Relaxed structures: Pt3Zn3SnSb

In Pt3Zn3SnSb, every Zn atom was replaced by Mg, Cu, Ag or Cd. Each began in the structure of Pt3Zn3SnSb, and the atoms and the lattice relaxed within its symmetry.

Pt3Cd3SnSb (Pmm2), held on the lattice of Pt3Zn3SnSb, relaxed in PBE (VASP):
{"group": "Pmm2", "cell": {"a": 4.88, "b": 6.145, "c": 4.654}, "sites": [["Cd", "1c", 0.5, 0, 0.6675], ["Cd", "2g", 0, 0.2605, 0.8511], ["Pt", "1b", 0, 0.5, 0.3565], ["Pt", "2h", 0.5, 0.2464, 0.1546], ["Sb", "1d", 0.5, 0.5, 0.6327], ["Sn", "1a", 0, 0, 0.3319]]}
